Relaxed structures: Mo3S4

Shear strain was applied to Mo3S4 between [11-20] and [0001]. The strain is the decrease of the right angle between them, in hundredths of a radian. Only the atoms relaxed in the strained cells.

Mo3S4 (R-3), relaxed in r2SCAN (VASP):
{"group": "R-3", "cell": {"a": 9.24, "c": 10.959}, "sites": [["Mo", "18f", 0.0141, 0.8393, 0.3895], ["S", "6c", 0, 0, 0.2207], ["S", "18f", 0.0187, 0.64, 0.2476]]}

Mo3S4 (R-3), relaxed in PBEsol (VASP):
{"group": "R-3", "cell": {"a": 9.124, "c": 10.868}, "sites": [["Mo", "18f", 0.0164, 0.8378, 0.3895], ["S", "6c", 0, 0, 0.2209], ["S", "18f", 0.0159, 0.6361, 0.2481]]}

Mo3S4 (R-3), relaxed in GAM (VASP):
{"group": "R-3", "cell": {"a": 9.284, "c": 10.911}, "sites": [["Mo", "18f", 0.0149, 0.8408, 0.3916], ["S", "6c", 0, 0, 0.2247], ["S", "18f", 0.0221, 0.64, 0.2498]]}

Mo3S4 (R-3), +1.5% shear strain between [11-20] and [0001], relaxed in r2SCAN (VASP):
{"group": "P-1", "cell": {"a": 6.426, "b": 6.466, "c": 6.505, "alpha": 90.85, "beta": 91.21, "gamma": 91.56}, "sites": [["Mo", "2i", 0.216, 0.5496, 0.4042], ["Mo", "2i", 0.4033, 0.2144, 0.5504], ["Mo", "2i", 0.4495, 0.5966, 0.7863], ["S", "2i", 0.1299, 0.3907, 0.7331], ["S", "2i", 0.2192, 0.2201, 0.2229], ["S", "2i", 0.2656, 0.8676, 0.608], ["S", "2i", 0.394, 0.7336, 0.1306]]}

Mo3S4 (R-3), +1.5% shear strain between [11-20] and [0001], relaxed in PBEsol (VASP):
{"group": "P-1", "cell": {"a": 6.354, "b": 6.393, "c": 6.432, "alpha": 90.7, "beta": 91.05, "gamma": 91.41}, "sites": [["Mo", "2i", 0.2123, 0.551, 0.4065], ["Mo", "2i", 0.4055, 0.2104, 0.5521], ["Mo", "2i", 0.448, 0.5942, 0.7899], ["S", "2i", 0.1305, 0.3863, 0.7355], ["S", "2i", 0.2189, 0.2203, 0.2235], ["S", "2i", 0.2632, 0.8667, 0.6119], ["S", "2i", 0.3898, 0.736, 0.131]]}

Mo3S4 (R-3), +1.5% shear strain between [11-20] and [0001], relaxed in GAM (VASP):
{"group": "P-1", "cell": {"a": 6.438, "b": 6.477, "c": 6.516, "alpha": 91.18, "beta": 91.54, "gamma": 91.9}, "sites": [["Mo", "2i", 0.2199, 0.5502, 0.4078], ["Mo", "2i", 0.4062, 0.2179, 0.5512], ["Mo", "2i", 0.4484, 0.594, 0.7833], ["S", "2i", 0.1308, 0.3887, 0.7282], ["S", "2i", 0.2242, 0.2236, 0.2266], ["S", "2i", 0.2712, 0.8663, 0.6105], ["S", "2i", 0.3927, 0.7279, 0.1324]]}

Mo3S4 (R-3), +3% shear strain between [11-20] and [0001], relaxed in r2SCAN (VASP):
{"group": "P-1", "cell": {"a": 6.387, "b": 6.466, "c": 6.544, "alpha": 90.5, "beta": 91.21, "gamma": 91.92}, "sites": [["Mo", "2i", 0.2181, 0.5488, 0.4056], ["Mo", "2i", 0.4034, 0.2141, 0.551], ["Mo", "2i", 0.4488, 0.597, 0.7869], ["S", "2i", 0.1283, 0.3886, 0.733], ["S", "2i", 0.2181, 0.219, 0.2256], ["S", "2i", 0.2644, 0.8661, 0.6085], ["S", "2i", 0.3962, 0.7333, 0.1301]]}

Mo3S4 (R-3), +3% shear strain between [11-20] and [0001], relaxed in PBEsol (VASP):
{"group": "P-1", "cell": {"a": 6.316, "b": 6.393, "c": 6.471, "alpha": 90.35, "beta": 91.05, "gamma": 91.76}, "sites": [["Mo", "2i", 0.2138, 0.5504, 0.4074], ["Mo", "2i", 0.4051, 0.2099, 0.5526], ["Mo", "2i", 0.4479, 0.5942, 0.7903], ["S", "2i", 0.1293, 0.3846, 0.7351], ["S", "2i", 0.2168, 0.2194, 0.2265], ["S", "2i", 0.2623, 0.8652, 0.6121], ["S", "2i", 0.3916, 0.736, 0.1303]]}

Mo3S4 (R-3), +3% shear strain between [11-20] and [0001], relaxed in GAM (VASP):
{"group": "P-1", "cell": {"a": 6.399, "b": 6.477, "c": 6.555, "alpha": 90.83, "beta": 91.54, "gamma": 92.25}, "sites": [["Mo", "2i", 0.2213, 0.5497, 0.4088], ["Mo", "2i", 0.4061, 0.2182, 0.5516], ["Mo", "2i", 0.4478, 0.5939, 0.7835], ["S", "2i", 0.1295, 0.3866, 0.7279], ["S", "2i", 0.2235, 0.223, 0.2286], ["S", "2i", 0.2703, 0.865, 0.6112], ["S", "2i", 0.3942, 0.7278, 0.132]]}

Mo3S4 (R-3), +4.5% shear strain between [11-20] and [0001], relaxed in r2SCAN (VASP):
{"group": "P-1", "cell": {"a": 6.348, "b": 6.466, "c": 6.583, "alpha": 90.15, "beta": 91.21, "gamma": 92.28}, "sites": [["Mo", "2i", 0.2195, 0.5482, 0.4065], ["Mo", "2i", 0.4034, 0.214, 0.5515], ["Mo", "2i", 0.4482, 0.597, 0.7872], ["S", "2i", 0.127, 0.3865, 0.7324], ["S", "2i", 0.2169, 0.2183, 0.2279], ["S", "2i", 0.2633, 0.8647, 0.6088], ["S", "2i", 0.3976, 0.7331, 0.1294]]}

Mo3S4 (R-3), +4.5% shear strain between [11-20] and [0001], relaxed in PBEsol (VASP):
{"group": "P-1", "cell": {"a": 6.277, "b": 6.394, "c": 6.51, "alpha": 90.0, "beta": 91.06, "gamma": 92.12}, "sites": [["Mo", "2i", 0.2148, 0.5498, 0.4082], ["Mo", "2i", 0.4047, 0.2093, 0.5533], ["Mo", "2i", 0.4478, 0.5942, 0.7905], ["S", "2i", 0.1282, 0.3827, 0.7345], ["S", "2i", 0.2147, 0.2189, 0.2294], ["S", "2i", 0.2615, 0.8637, 0.6121], ["S", "2i", 0.3928, 0.7359, 0.1295]]}

Mo3S4 (R-3), +4.5% shear strain between [11-20] and [0001], relaxed in GAM (VASP):
{"group": "P-1", "cell": {"a": 6.36, "b": 6.478, "c": 6.595, "alpha": 90.48, "beta": 91.54, "gamma": 92.61}, "sites": [["Mo", "2i", 0.2223, 0.5494, 0.41], ["Mo", "2i", 0.4061, 0.219, 0.5523], ["Mo", "2i", 0.4473, 0.5933, 0.7837], ["S", "2i", 0.1283, 0.3843, 0.7276], ["S", "2i", 0.2226, 0.2229, 0.2305], ["S", "2i", 0.27, 0.8637, 0.6123], ["S", "2i", 0.3944, 0.7277, 0.1316]]}
